Computed properties of Pb2MnSe2Te (Immm)

This crystal was derived from Pb2SnSe2Te (Immm; itself made from PbSe by substitution) by replacing Sn by Mn.

Our DFT code relaxed the cell in r2SCAN, with our DFT code's soft PAW datasets, plane waves to 500 eV, Gaussian smearing of 0.02 eV. That geometry also served for the hybrid HSE06 (VASP). A copy was also relaxed with PBEsol (our DFT code).

Computing times, on virtual CPUs of a shared AMD EPYC server
Method | k-points | One run
r2SCAN (our DFT code) | 6×6×6 | 47 s on 2 CPUs
PBEsol (our DFT code) | 6×6×6 | 59 s on 1 CPU
LAK (VASP) | 6×6×6 | not given
HSE06 (VASP) | 4×4×4 | not given
HISS (our DFT code) | 4×4×4 | 2 min on 2 CPUs
One run is the wall time to compute the 6-atom cell from scratch, at fixed geometry with those k-points, plus any analysis of its bands, orbitals and charges, which differs between methods. Semilocal runs correct the energies, forces and stresses of HISS (our DFT code) for a coarse k-mesh, and a single run's time leaves them out.

Spin-orbit coupling is left out of the properties listed below, though the crystal holds Pb and Te. The formation energy's elemental references include antiferromagnetic fcc Mn. Bulk Pb2MnSe2Te was computed with parallel spins. At its relaxed geometry under PBEsol, the lower of two antiparallel starts ends about 55 meV per magnetic atom lower, so the moment, gap and stability given are not the ground state's.

The crystal is orthorhombic (Immm). Its primitive cell in fractional coordinates:
a, b, c = 4.245, 6.078, 7.457 Å; α, β, γ = 65.95°, 73.46°, 90°
Se 0.6415 0.1415 0.7171
Se 0.3585 0.8585 0.2829
Mn 0 0 0
Te 0 0.5 0
Pb 0.6797 0.6797 0.6406
Pb 0.3203 0.3203 0.3594

Mn has 4 Se at 2.80 and 2 Te at 3.04 Å.

Property | r2SCAN | HSE06 | PBEsol
Band gap (eV) | 0.24 | 0.42 | 0.00
Formation energy (eV/atom) | −0.618 | n/a | −0.313
Spin moment per atom (μB) | 0.83 | 0.83 | 0.83
Volume per atom (Å³) | 27.82 | n/a | 26.46
Bulk modulus (GPa) | n/a | n/a | 55
Shear modulus (GPa) | n/a | n/a | 22

The r2SCAN gap is so narrow that the bands may be crossed or inverted.

At 0 K, r2SCAN finds no imaginary vibration at the zone centre.